Relaxed structures from a DFT study of P on F's site in CaF2 (Fm-3m)

They can include metastable forms and reference structures, such as a clean host or a free molecule. Learned potentials proposed many of the starting structures, and made any amorphous part.

A periodic cell (Ca39F77P, charge +3, atomic moments summing to 0.6 μB), relaxed in r2SCAN:
117
Lattice="-8.1575 5.4383 8.1575 -8.1575 -8.1575 5.4383 8.1575 5.4383 8.1575" pbc="T T T"
F -1.363 -1.334 1.372
Ca -2.736 -0.029 2.718
F 1.462 1.538 3.292
F -4.081 -4.067 3.978
F -4.114 -1.381 4.08
F -1.406 -1.383 4.094
F -4.078 1.329 4.076
F -1.324 1.337 4.158
Ca -5.439 -5.469 5.022
Ca -2.756 -2.725 5.413
Ca -5.464 -0.047 5.411
Ca -0.132 -0.108 5.549
Ca -2.805 2.673 5.481
Ca 2.78 2.885 5.607
F 1.333 1.393 6.559
F -4.188 -4.194 6.731
F -9.38 -6.77 6.831
F -6.83 -1.634 6.807
F -4.108 -1.415 6.825
F -1.43 -1.408 6.84
F -6.814 1.243 6.783
F -4.12 1.29 6.795
F -1.395 1.331 6.831
F -6.787 4.033 6.801
F -4.099 4.024 6.784
F -1.329 4.016 6.753
F 1.371 4.141 6.815
F 4.108 4.155 6.859
F -6.674 -4.866 7.008
P -5.501 -5.668 7.991
Ca -2.637 5.31 8.03
Ca -5.475 2.63 8.115
Ca 0.005 2.717 8.131
Ca -8.121 5.391 8.125
Ca -8.181 -0.024 8.156
Ca -2.744 0.005 8.185
Ca -8.605 -5.284 8.297
Ca -5.376 -2.586 8.281
F -6.928 -4.117 9.515
F -9.523 -1.352 9.5
F -6.793 -1.378 9.543
F -1.373 -1.339 9.532
F -6.827 1.298 9.521
F -9.535 1.356 9.508
F -4.103 1.391 9.522
F -1.367 1.373 9.496
F 1.35 1.377 9.465
F -6.852 3.898 9.525
F -4.015 4.104 9.453
F -1.336 4.071 9.474
F 1.345 4.111 9.499
F 4.07 4.104 9.52
F -9.698 -3.977 9.604
F -4.013 -4.015 9.583
F -4.073 -1.312 9.581
Ca -10.859 0.003 10.825
Ca -0.042 0.018 10.824
Ca -2.706 2.687 10.845
Ca 2.695 2.77 10.819
Ca -5.444 4.992 10.838
Ca -0.046 5.462 10.844
Ca -8.178 -2.668 10.908
Ca -5.458 0.045 10.92
Ca -8.234 2.663 10.885
Ca -2.669 -2.647 10.96
F -4.272 6.751 12.131
F -9.51 -1.37 12.236
F -1.384 1.379 12.212
F -1.429 4.14 12.178
F 1.306 4.106 12.201
F 1.328 6.784 12.23
F -12.172 -1.423 12.272
F -6.811 -1.314 12.254
F -4.083 -1.319 12.265
F -1.337 -1.327 12.29
F -9.565 1.335 12.255
F -6.833 1.415 12.258
F -4.094 1.375 12.251
F 1.304 1.414 12.285
F -4.073 4.011 12.259
F -6.874 4.158 12.289
F -1.425 6.833 12.251
Ca -0.125 2.833 13.473
Ca -5.447 -2.648 13.634
Ca -8.192 0.026 13.592
Ca -2.735 0.023 13.583
Ca -5.462 2.692 13.65
Ca -2.748 5.453 13.615
Ca 0.011 8.131 13.627
F -14.251 -1.835 14.497
F -1.323 1.46 14.933
F -1.404 4.115 14.918
F -4.091 6.859 14.905
F -9.837 -1.353 14.957
F -6.895 -1.331 14.957
F -4.046 -1.335 14.98
F -9.545 1.379 14.974
F -6.821 1.359 14.972
F -4.063 1.376 14.967
F -6.836 4.088 14.969
F -4.124 4.123 14.955
F -1.379 6.797 14.959
F -1.338 9.523 14.972
Ca -5.462 -0.009 16.322
Ca -8.143 2.735 16.349
Ca -2.806 2.798 16.32
Ca -5.457 5.46 16.293
Ca -2.699 8.174 16.329
Ca -10.709 0.141 16.422
F -6.8 4.1 17.637
F -4.1 6.815 17.631
F -6.819 1.341 17.679
F -4.124 1.34 17.657
F -9.477 1.413 17.742
F -4.119 4.103 17.699
Ca -5.459 2.665 18.993
F -6.848 4.079 20.239

A periodic cell (Ca39F77P, charge +6), relaxed in r2SCAN:
117
Lattice="-8.1575 5.4383 8.1575 -8.1575 -8.1575 5.4383 8.1575 5.4383 8.1575" pbc="T T T"
F -1.29 -1.295 1.388
Ca -2.816 -0.125 2.832
F 1.359 1.375 2.973
F -3.885 -3.89 3.85
F -1.282 1.357 3.997
F -4.128 -1.407 4.116
F -1.378 -1.371 4.135
F -4.069 1.293 4.086
Ca -5.082 -5.081 5.05
F -6.8 -6.826 5.184
Ca -5.47 -0.101 5.417
Ca -2.673 -2.693 5.505
Ca -2.767 2.647 5.465
Ca 2.832 2.859 5.526
Ca -0.093 -0.114 5.564
F 1.36 1.38 6.454
F 1.397 4.141 6.74
F -8.412 -6.804 6.798
P -6.8 -6.805 6.798
F -6.802 -5.191 6.777
F -4.164 -4.166 6.802
F -6.806 -1.715 6.771
F -4.073 -1.406 6.824
F -6.769 1.248 6.794
F -4.078 1.274 6.758
F -1.367 1.328 6.754
F -4.061 4.017 6.787
F -1.315 4.037 6.755
F 4.092 4.149 6.849
F -1.363 -1.403 6.881
F -6.796 4.077 6.886
Ca -5.346 2.587 8.046
Ca -2.627 5.321 8.038
Ca 0.029 2.737 8.059
Ca -8.149 -0.004 8.161
Ca -2.722 -0.003 8.156
Ca -5.349 -2.601 8.269
Ca -8.519 -5.054 8.514
F -6.801 -4.089 9.434
F -1.367 1.397 9.434
F 1.33 1.361 9.412
F 1.35 4.101 9.438
F -4.06 -4.028 9.527
F -9.482 -1.316 9.476
F -6.769 -1.263 9.518
F -9.507 1.395 9.54
F -4.076 1.395 9.489
F -6.806 1.698 9.54
F -1.371 4.062 9.454
F 4.107 4.076 9.517
F -4.163 4.155 9.522
F -6.804 5.178 9.539
F -4.077 -1.285 9.553
F -1.368 -1.336 9.556
F -9.712 -3.852 9.705
Ca -0.097 0.111 10.747
Ca 2.684 2.785 10.744
Ca -2.77 -2.656 10.849
Ca -10.804 -0.016 10.793
Ca -2.675 2.686 10.809
Ca -0.028 5.431 10.814
Ca -8.125 -2.593 10.946
Ca -5.469 0.089 10.898
Ca -8.271 2.627 11.022
Ca -5.08 5.079 11.27
F -9.545 -1.365 12.242
F -4.069 -1.3 12.224
F 1.353 1.27 12.242
F -4.128 1.402 12.201
F -1.381 1.367 12.175
F 1.32 4.017 12.167
F -1.378 4.125 12.164
F -6.803 4.161 12.232
F 1.365 6.71 12.209
F -4.153 6.824 12.174
F -1.388 6.791 12.236
F -12.312 -1.391 12.31
F -1.283 -1.364 12.317
F -6.793 -1.284 12.265
F -9.531 1.307 12.313
F -6.832 1.413 12.304
F -3.887 3.886 12.47
Ca -0.117 2.8 13.449
Ca -2.816 0.118 13.48
Ca 0.033 8.018 13.527
Ca -5.415 -2.66 13.596
Ca -8.182 -0.001 13.66
Ca -5.469 2.645 13.731
Ca -2.648 5.446 13.686
F -1.555 9.277 14.764
F -1.288 1.283 14.925
F -1.349 4.033 14.935
F -4.092 6.812 14.918
F -13.347 -1.366 14.955
F -9.843 -1.364 14.959
F -6.802 -1.362 14.959
F -3.765 -1.363 14.954
F -6.804 1.33 15.039
F -9.532 1.367 15.018
F -4.048 1.352 14.958
F -4.116 4.118 15.008
F -1.324 6.743 15.003
F -6.827 4.07 15.058
Ca -0.364 10.48 15.957
Ca -5.416 -0.066 16.318
Ca -2.794 2.801 16.304
Ca -5.452 5.43 16.319
Ca -2.793 8.065 16.33
Ca -10.783 0.108 16.441
Ca -8.128 2.693 16.414
F -4.066 1.281 17.629
F -4.121 6.749 17.629
F -6.759 1.288 17.734
F -9.471 1.394 17.722
F -4.088 4.054 17.715
F -6.792 4.054 18.021
Ca -5.324 2.572 18.947

A periodic cell (Ca39F77P, charge +5, atomic moments summing to 0.8 μB), relaxed in r2SCAN:
117
Lattice="-8.1575 5.4383 8.1575 -8.1575 -8.1575 5.4383 8.1575 5.4383 8.1575" pbc="T T T"
F -1.38 -1.388 1.335
Ca -2.771 -0.044 2.668
F 1.341 1.363 2.978
F -4.002 -3.996 4.01
F -4.096 -1.367 4.028
F -1.342 -1.326 4.028
F -4.072 1.334 4.058
F -1.349 1.312 4.15
Ca -5.399 -5.406 4.8
Ca -2.636 -2.622 5.311
Ca -5.45 -0.052 5.365
Ca -2.791 2.663 5.49
Ca -0.095 -0.095 5.553
Ca 2.86 2.838 5.632
F 1.378 1.397 6.513
F 1.369 4.151 6.597
F -6.84 -5.205 6.738
F -6.781 -1.676 6.774
F -4.039 -1.504 6.762
F -1.383 -1.395 6.817
F -6.785 1.208 6.779
F -4.103 1.254 6.782
F -1.367 1.345 6.81
F -6.816 3.992 6.797
F -4.098 4.012 6.803
F -1.337 4.046 6.755
F 4.112 4.148 6.837
F -4.622 -4.483 6.952
P -5.732 -5.676 7.849
Ca -5.456 2.627 8.095
Ca 0.014 2.711 8.097
Ca -2.636 5.309 8.057
Ca -8.773 -5.388 8.189
Ca -8.152 -0.028 8.162
Ca -2.704 0.025 8.167
Ca -5.314 -2.453 8.273
F -6.625 -4.479 8.959
F 1.358 1.366 9.429
F 1.341 4.114 9.401
F -4.08 -4.037 9.508
F -1.371 -1.353 9.504
F -9.521 -1.338 9.513
F -9.501 1.349 9.498
F -6.806 1.357 9.513
F -4.085 1.407 9.512
F -1.341 1.361 9.481
F -6.824 4.149 9.487
F -4.01 4.103 9.474
F -1.325 4.057 9.463
F 4.059 4.1 9.464
F -9.535 -3.981 9.597
F -6.803 -1.458 9.554
F -4.047 -1.258 9.571
Ca -10.825 0.023 10.809
Ca -0.056 -0.005 10.81
Ca -8.194 2.696 10.85
Ca -2.66 2.671 10.836
Ca 2.692 2.809 10.751
Ca -0.036 5.449 10.816
Ca -2.694 -2.655 10.91
Ca -5.458 0.08 10.927
Ca -8.244 -2.585 10.968
Ca -5.369 4.87 10.957
F -4.462 6.906 11.865
F -1.366 -1.358 12.227
F -4.108 -1.321 12.215
F -1.367 1.349 12.196
F -9.511 1.377 12.213
F -4.097 1.408 12.238
F 1.306 1.426 12.188
F -1.392 4.123 12.176
F 1.323 4.09 12.155
F 1.313 6.762 12.213
F -12.168 -1.444 12.251
F -9.544 -1.325 12.276
F -6.841 -1.278 12.251
F -6.816 1.437 12.256
F -6.841 4.125 12.34
F -1.478 6.794 12.286
F -3.993 4.027 12.354
Ca -0.105 2.816 13.444
Ca -2.776 0.02 13.524
Ca -5.462 -2.63 13.586
Ca -8.199 0.057 13.599
Ca 0.028 8.087 13.61
Ca -5.455 2.668 13.709
Ca -2.643 5.363 13.697
F -4.039 6.806 14.845
F -13.318 -1.362 14.933
F -1.298 -1.409 14.897
F -6.901 -1.326 14.939
F -4.069 -1.338 14.94
F -9.705 1.388 14.946
F -1.351 1.436 14.878
F -1.4 9.454 14.899
F -9.838 -1.36 14.987
F -6.872 1.361 14.988
F -4.063 1.352 14.984
F -6.814 4.096 15.021
F -4.088 4.096 15.004
F -1.332 4.058 14.962
F -1.335 6.76 14.984
Ca -0.119 10.732 16.191
Ca -5.462 -0.025 16.318
Ca -2.788 2.78 16.347
Ca -5.44 5.428 16.324
Ca -2.704 8.135 16.322
Ca -8.138 2.738 16.366
Ca -10.684 0.102 16.459
F -4.092 6.801 17.64
F -6.801 1.323 17.678
F -4.057 1.324 17.674
F -9.47 1.395 17.724
F -6.786 4.082 17.742
F -4.108 4.089 17.727
Ca -5.448 2.615 18.999
F -6.843 3.996 20.469

A periodic cell (Ca20F39P, charge -2), relaxed in r2SCAN:
60
Lattice="-2.7192 5.4383 8.1575 8.1575 5.4383 2.7192 -8.1575 5.4383 -2.7192" pbc="T T T"
Ca -8.042 5.512 -2.515
P -6.668 6.96 -0.489
Ca -2.66 2.626 -0.07
Ca -5.083 5.073 -0.077
Ca -2.724 8.108 -0.03
F 1.498 4.352 1.08
F -1.379 4.184 1.312
F -1.337 6.836 1.334
F 1.378 6.858 1.338
F 1.54 9.355 1.298
F -4.128 9.476 1.274
F -1.345 9.511 1.333
F -3.91 3.906 1.446
F -4.054 6.718 1.408
Ca -5.716 8.14 2.326
F -8.029 7.934 2.443
Ca 2.708 5.439 2.599
Ca -2.792 10.806 2.647
Ca -2.729 5.526 2.73
Ca 0.082 8.214 2.683
Ca -0.469 2.91 2.935
F 1.225 4.38 3.906
F 4.002 6.743 3.991
F -1.297 6.886 4.037
F -4.04 9.419 3.986
F -1.317 9.534 3.991
F -6.702 9.566 3.971
F -4.165 12.178 3.996
F -3.994 6.739 4.131
F 6.606 6.81 4.083
F 1.348 6.904 4.104
F 1.483 9.545 4.099
F -1.68 12.165 4.059
F -1.589 4.345 4.248
F -9.499 9.582 4.165
Ca -5.34 10.798 5.331
Ca -0.004 10.984 5.267
Ca -2.68 8.148 5.391
Ca 0.001 5.484 5.478
Ca 2.696 8.139 5.472
Ca -2.651 13.632 5.528
F -6.623 9.29 6.604
F -1.336 9.525 6.641
F 1.554 12.113 6.681
F -3.973 12.24 6.727
F -4.013 6.761 6.814
F -1.357 6.829 6.82
F 1.341 6.795 6.848
F 4.063 9.439 6.81
F -4.02 9.492 6.763
F 1.348 9.508 6.778
F -6.471 11.99 6.825
F -1.348 12.163 6.826
Ca 0.091 13.525 7.928
Ca 2.79 10.817 8.129
Ca -2.711 10.899 8.103
Ca -0.014 8.179 8.203
F 1.398 12.157 9.412
F 1.457 9.453 9.479
F 4.124 9.5 9.551

A periodic cell (Ca39F77P, charge -2), relaxed in r2SCAN:
117
Lattice="-8.1575 5.4383 8.1575 -8.1575 -8.1575 5.4383 8.1575 5.4383 8.1575" pbc="T T T"
Ca 0.066 0.094 0.2
F -1.358 -1.354 1.367
Ca -2.799 -0.042 2.672
F -4.069 -4.07 4.085
F -4.095 -1.377 4.067
F -1.35 -1.377 4.059
F -1.699 1.267 4.086
F -4.204 1.366 4.076
Ca 2.433 2.692 5.074
F 0.111 2.5 5.169
Ca -0.024 0.131 5.293
Ca -2.704 -2.725 5.432
Ca -5.462 0.002 5.422
Ca -2.733 2.704 5.506
Ca -5.432 -5.451 5.556
F -6.593 -3.725 6.5
F 1.5 1.235 6.722
F 1.416 4.125 6.749
F -3.97 -4.088 6.809
F -4.076 -1.354 6.762
F -1.352 -1.372 6.768
F -6.835 -1.214 6.798
F -4.087 1.322 6.801
F -6.793 1.409 6.778
F -6.795 4.099 6.824
F -4.084 4.07 6.784
F -1.354 4.077 6.844
F 4.083 4.062 6.775
F -1.416 1.284 6.861
P -6.725 -6.653 7.68
Ca 0.069 2.667 7.995
Ca -5.438 -2.701 8.094
Ca -5.424 2.671 8.124
Ca -2.645 5.412 8.124
Ca 2.721 5.404 8.118
Ca -2.71 -0.059 8.157
Ca -8.157 0.042 8.177
Ca -8.656 -5.259 8.387
F -6.943 -3.801 9.337
F 1.361 1.34 9.439
F -3.898 3.89 9.418
F -4.134 -4.102 9.501
F -4.07 -1.398 9.511
F -1.364 -1.4 9.517
F -9.532 -1.271 9.507
F -6.796 -1.282 9.521
F -6.779 1.334 9.523
F -4.05 1.285 9.516
F -1.315 1.298 9.506
F -9.513 1.408 9.533
F -6.687 3.901 9.513
F -1.272 4.021 9.499
F 1.377 4.045 9.473
F 4.059 4.046 9.488
F -9.818 -3.831 9.678
Ca -2.609 2.624 10.85
Ca 0.021 5.421 10.845
Ca -2.731 -2.765 10.895
Ca -8.168 -2.715 10.879
Ca -10.884 0.022 10.899
Ca -5.439 -0.022 10.864
Ca 0.019 -0.046 10.884
Ca 2.702 2.681 10.86
Ca -8.124 2.755 10.883
Ca -5.109 5.105 10.865
F 1.332 1.35 12.12
F -12.215 -1.37 12.247
F -4.085 -1.379 12.218
F -1.367 -1.362 12.245
F -9.501 -1.342 12.224
F -6.802 -1.349 12.237
F -4.087 1.314 12.215
F -1.349 1.331 12.246
F -9.496 1.363 12.242
F -6.787 1.354 12.237
F -1.317 4.083 12.203
F 1.379 4.085 12.203
F -1.354 6.786 12.237
F 1.303 6.801 12.234
F -3.898 3.893 12.335
F -6.702 4.059 12.295
F -4.053 6.677 12.312
Ca -8.149 -0.003 13.595
Ca -2.758 -0.003 13.575
Ca -5.449 2.688 13.622
Ca 0.002 2.755 13.564
Ca -2.685 5.448 13.632
Ca -0.014 8.193 13.614
F -9.423 -1.378 14.946
F -6.794 -1.381 14.936
F -4.177 -1.367 14.937
F -1.448 1.483 14.942
F -11.973 -1.504 14.957
F -1.601 -1.312 14.954
F -9.491 1.336 14.959
F -6.807 1.336 14.96
F -4.106 1.35 14.965
F -6.814 4.038 14.967
F -4.114 4.074 14.958
F -1.37 4.114 14.968
F -4.005 6.747 15.004
F -1.327 6.819 14.961
F -1.349 9.53 14.97
Ca -10.91 -0.048 16.335
Ca -5.483 -0.012 16.324
Ca -8.172 2.723 16.299
Ca -2.807 2.806 16.319
Ca -5.43 5.435 16.3
Ca -2.731 8.166 16.278
F -9.553 1.344 17.672
F -6.85 1.369 17.681
F -4.19 1.362 17.667
F -6.8 4.061 17.688
F -4.103 4.099 17.704
F -4.072 6.792 17.693
Ca -5.463 2.729 19.077
F -6.79 4.086 20.439

A periodic cell (Ca20F39P, charge -2), relaxed in r2SCAN:
60
Lattice="-2.7192 5.4383 8.1575 8.1575 5.4383 2.7192 -8.1575 5.4383 -2.7192" pbc="T T T"
F -4.066 4.067 -1.349
P -6.928 6.797 -1.254
Ca -2.732 2.754 -0.008
Ca -2.734 8.197 -0.003
Ca -5.351 5.41 0.104
F 1.276 9.265 1.242
F -1.43 4.293 1.304
F -1.326 6.901 1.289
F -1.443 9.616 1.309
F -4.041 4.03 1.439
F 4.077 4.121 1.367
F 1.325 4.331 1.352
F 1.376 6.804 1.389
F 4.077 6.795 1.429
F -3.969 6.86 1.401
F -4.104 9.534 1.388
F -6.492 6.529 1.795
Ca -0.19 2.946 2.722
Ca 2.674 5.425 2.738
Ca -2.752 5.508 2.727
Ca -5.427 8.175 2.747
Ca -0.021 8.205 2.685
Ca -2.72 10.916 2.734
F -1.41 6.882 3.96
F -9.463 9.439 3.999
F 1.313 4.046 4.141
F -1.472 4.23 4.137
F -4.097 6.819 4.125
F 1.269 6.77 4.081
F 3.894 6.76 4.097
F 1.359 9.404 4.072
F -6.772 9.547 4.098
F -4.07 9.538 4.091
F -1.383 9.558 4.072
F -4.075 12.249 4.082
F -1.307 12.304 4.194
F 6.324 7.159 4.387
Ca -2.723 8.173 5.449
Ca 2.7 8.153 5.445
Ca -5.439 10.891 5.448
Ca 0.016 10.87 5.424
Ca -2.716 13.592 5.422
Ca 0.015 5.447 5.452
F -1.388 6.763 6.524
F -4.125 6.777 6.828
F 1.376 6.82 6.794
F -4.083 9.521 6.776
F -1.359 9.532 6.759
F 4.054 9.534 6.798
F 1.383 9.564 6.779
F -6.547 12.233 6.824
F -3.984 12.232 6.751
F -1.315 12.231 6.818
F 1.369 12.285 6.952
Ca -2.694 16.19 8.014
Ca -2.701 10.927 8.133
Ca -0.003 8.199 8.156
Ca 2.697 10.891 8.171
Ca 0.009 13.591 8.187
F 4.03 9.452 9.435

A periodic cell (Ca39F77P), relaxed in r2SCAN:
117
Lattice="-8.1575 5.4383 8.1575 -8.1575 -8.1575 5.4383 8.1575 5.4383 8.1575" pbc="T T T"
F -1.38 -1.347 1.263
Ca -2.667 -0.008 2.734
F -4.072 -4.033 4.048
F -4.056 -1.34 4.073
F -1.342 -1.33 4.057
F -4.07 1.356 4.069
F -1.382 1.457 4.083
F 1.377 1.454 4.322
Ca -5.472 -5.349 5.357
Ca -2.709 -2.703 5.43
Ca -5.43 -0.005 5.428
Ca 0.007 0.037 5.448
Ca -2.744 2.736 5.479
Ca 2.746 2.746 5.516
F -6.728 3.934 6.629
F -9.227 -6.797 6.797
P -7.336 -6.795 6.803
F -4.081 -4.063 6.772
F -6.786 -1.281 6.805
F -4.052 -1.346 6.795
F -1.353 -1.345 6.785
F -6.798 1.346 6.768
F -4.06 1.339 6.789
F -1.358 1.386 6.804
F -4.083 4.088 6.802
F 4.08 4.105 6.833
F -6.782 -3.845 6.9
F 1.356 1.38 6.901
F -1.369 4.104 6.869
F 1.356 4.113 6.873
Ca -5.409 2.655 8.139
Ca -5.405 -2.646 8.179
Ca -8.152 0.003 8.157
Ca -2.693 0.003 8.157
Ca -0.001 2.733 8.191
Ca -2.781 5.452 8.179
Ca -8.16 -5.094 8.506
F -6.778 3.856 9.424
F -4.082 -4.081 9.514
F -1.358 -1.375 9.51
F -9.515 -1.302 9.538
F -6.798 -1.337 9.547
F -4.058 -1.331 9.529
F -6.788 1.289 9.515
F -9.524 1.387 9.504
F -4.055 1.354 9.519
F -1.355 1.352 9.532
F -4.078 4.07 9.546
F -1.373 4.082 9.543
F 1.366 4.093 9.539
F 4.089 4.09 9.533
F 1.358 1.36 9.559
F -9.613 -3.905 9.695
F -6.725 -3.925 9.694
Ca -2.742 -2.732 10.835
Ca -8.151 2.722 10.845
Ca -10.881 0.026 10.876
Ca -5.43 0.011 10.89
Ca 0.008 -0.029 10.869
Ca -2.709 2.71 10.888
Ca 2.714 2.74 10.871
Ca -0.012 5.42 10.867
Ca -8.159 -2.623 10.988
Ca -5.471 5.354 10.961
F -1.381 -1.451 12.233
F -4.067 -1.352 12.243
F -12.241 -1.33 12.232
F -4.058 1.346 12.246
F -9.514 1.385 12.224
F -6.798 1.371 12.228
F 1.34 1.383 12.231
F -6.819 4.065 12.247
F 1.361 4.074 12.244
F -4.083 6.777 12.246
F -1.384 6.763 12.197
F 1.375 6.763 12.194
F -9.543 -1.316 12.275
F -6.782 -1.317 12.284
F -1.342 1.336 12.255
F -4.072 4.038 12.264
F -1.356 4.061 12.252
Ca -0.004 8.069 13.489
Ca -5.413 -2.702 13.62
Ca -8.17 0.026 13.608
Ca -2.668 0.013 13.581
Ca -5.443 2.704 13.601
Ca 0.007 2.724 13.631
Ca -2.723 5.419 13.596
F -1.454 9.349 14.781
F -9.534 1.36 14.932
F -6.793 1.353 14.937
F -4.069 1.356 14.939
F -6.8 4.084 14.915
F -1.358 6.746 14.938
F -12.461 -1.356 14.955
F -9.579 -1.356 14.956
F -6.786 -1.355 14.957
F -3.941 -1.355 14.958
F -4.094 4.079 14.964
F -1.366 4.057 14.967
F -4.075 6.785 14.958
F -1.382 1.35 15.053
Ca -0.005 10.543 15.972
Ca -10.941 -0.007 16.295
Ca -5.414 -0.008 16.296
Ca -8.162 2.712 16.284
Ca -2.743 2.76 16.324
Ca -5.459 5.442 16.317
Ca -2.745 8.121 16.307
F -9.526 1.339 17.605
F -6.804 1.336 17.607
F -4.079 1.342 17.648
F -6.802 4.064 17.577
F -4.074 4.096 17.671
F -4.093 6.804 17.668
Ca -5.413 2.703 18.964
F -6.784 3.994 20.156

A periodic cell (Ca20F39P, charge +2), relaxed in r2SCAN:
60
Lattice="-2.7192 5.4383 8.1575 8.1575 5.4383 2.7192 -8.1575 5.4383 -2.7192" pbc="T T T"
P -6.844 6.865 -1.372
F -4.062 4.163 -1.29
F -4.684 6.929 -1.303
Ca -2.618 2.778 -0.029
Ca -2.855 8.193 -0.001
Ca -5.361 5.276 0.274
F -0.602 1.492 1.293
F -1.397 6.894 1.299
F -1.391 9.626 1.27
F 1.348 9.571 1.345
F 1.351 3.149 1.356
F -3.922 4.013 1.424
F 1.356 6.602 1.355
F -4.089 6.788 1.384
F 4.108 6.897 1.411
F -4.107 9.518 1.381
F -1.216 4.114 1.465
F -6.859 6.868 1.596
Ca 0.011 8.175 2.681
Ca -2.697 5.502 2.754
Ca 2.854 5.539 2.777
Ca -5.444 8.165 2.776
Ca -2.722 10.776 2.778
Ca -0.149 2.857 3.159
F 1.397 4.189 4.016
F -1.292 6.828 3.985
F -9.493 9.444 4.018
F -4.077 6.812 4.091
F 4.382 6.789 4.084
F 1.482 6.852 4.055
F -6.833 9.515 4.065
F -4.088 9.496 4.091
F -1.332 9.513 4.09
F 1.344 9.476 4.107
F -4.087 12.172 4.071
F -1.463 12.218 4.075
F -1.483 4.186 4.23
Ca 0.052 5.493 5.407
Ca 2.835 8.136 5.42
Ca -2.711 8.165 5.396
Ca -5.467 10.804 5.392
Ca -2.843 13.554 5.438
Ca -0.047 10.916 5.466
F -1.315 6.841 6.569
F 1.472 9.608 6.645
F -4.076 6.78 6.806
F 1.462 6.783 6.763
F -4.06 9.522 6.773
F 4.078 9.53 6.793
F -4.348 12.225 6.786
F -1.48 12.268 6.798
F -1.388 9.602 6.869
F 1.293 12.259 6.888
Ca 0.163 8.263 7.753
Ca 2.689 10.934 8.118
Ca -2.852 10.968 8.095
Ca -0.019 13.601 8.181
F 3.917 9.436 9.434
F 1.208 9.582 9.411
Ca 5.382 10.678 10.561

A periodic cell (Ca20F39P, charge +2), relaxed in r2SCAN:
60
Lattice="-2.7192 5.4383 8.1575 8.1575 5.4383 2.7192 -8.1575 5.4383 -2.7192" pbc="T T T"
P -6.669 6.869 -1.386
F -4.056 4.209 -1.304
F -4.883 6.91 -1.342
Ca -2.594 2.745 -0.025
Ca -2.802 8.237 0.013
Ca -5.403 5.215 0.317
F -1.006 1.44 1.314
F 1.397 3.154 1.341
F 1.347 6.623 1.332
F -4.089 6.781 1.29
F -1.402 6.89 1.28
F -4.103 9.535 1.336
F -1.369 9.569 1.273
F -3.924 3.997 1.42
F -1.195 4.151 1.416
F 4.101 6.887 1.378
F 1.376 9.602 1.36
F -6.841 6.814 1.536
Ca -2.693 5.49 2.722
Ca 2.826 5.53 2.744
Ca -5.465 8.171 2.703
Ca 0.006 8.164 2.672
Ca -2.678 10.843 2.704
Ca -0.196 2.788 3.045
F 1.355 4.14 3.958
F -4.095 6.824 4.011
F -1.316 6.825 3.951
F -9.541 9.516 4.042
F -6.829 9.524 4.027
F -4.071 9.503 4.005
F 1.454 6.814 4.059
F 4.268 6.794 4.055
F 1.328 9.423 4.117
F -1.335 9.538 4.052
F -4.069 12.185 4.054
F -1.471 12.237 4.116
F -1.466 4.153 4.178
Ca -2.721 8.177 5.334
Ca -5.417 10.768 5.326
Ca 0.02 5.476 5.379
Ca 2.835 8.108 5.419
Ca -0.064 10.955 5.439
Ca -2.852 13.602 5.434
F -1.308 6.89 6.514
F 1.471 9.645 6.612
F -4.071 6.803 6.722
F -4.063 9.524 6.737
F 1.452 6.789 6.789
F 4.069 9.539 6.777
F -1.407 9.65 6.822
F -4.405 12.246 6.753
F -1.498 12.314 6.796
F 1.283 12.289 6.852
Ca 0.134 8.319 7.644
Ca -2.876 10.999 8.055
Ca 2.69 10.953 8.083
Ca -0.026 13.632 8.156
F 1.204 9.527 9.371
F 3.92 9.49 9.441
Ca 5.334 10.762 10.616
